Relaxed structures: GeSi3C3Sn

In GeSi3C3Sn, every Ge atom was replaced by Ti or Pb. Each began in the structure of GeSi3C3Sn, and the atoms and the lattice relaxed within its symmetry.

GeSi3C3Sn (P3m1), unstable to distortion according to a learned potential, relaxed in rVV10:
{"group": "P3m1", "cell": {"a": 3.115, "c": 13.931}, "sites": [["C", "1a", 0, 0, 0.5617], ["C", "1a", 0, 0, 0.9243], ["C", "1c", "2/3", "1/3", 0.7435], ["Ge", "1b", "1/3", "2/3", 0.3356], ["Si", "1a", 0, 0, 0.6994], ["Si", "1b", "1/3", "2/3", 0.5168], ["Si", "1c", "2/3", "1/3", 0.8821], ["Sn", "1a", 0, 0, 0.0886]]}

PbSi3C3Sn (P3m1), unstable to distortion according to a learned potential, relaxed in rVV10:
{"group": "P3m1", "cell": {"a": 3.161, "c": 14.457}, "sites": [["C", "1a", 0, 0, 0.5701], ["C", "1a", 0, 0, 0.9187], ["C", "1c", "2/3", "1/3", 0.7449], ["Pb", "1b", "1/3", "2/3", 0.3314], ["Si", "1a", 0, 0, 0.7031], ["Si", "1b", "1/3", "2/3", 0.528], ["Si", "1c", "2/3", "1/3", 0.8787], ["Sn", "1a", 0, 0, 0.077]]}
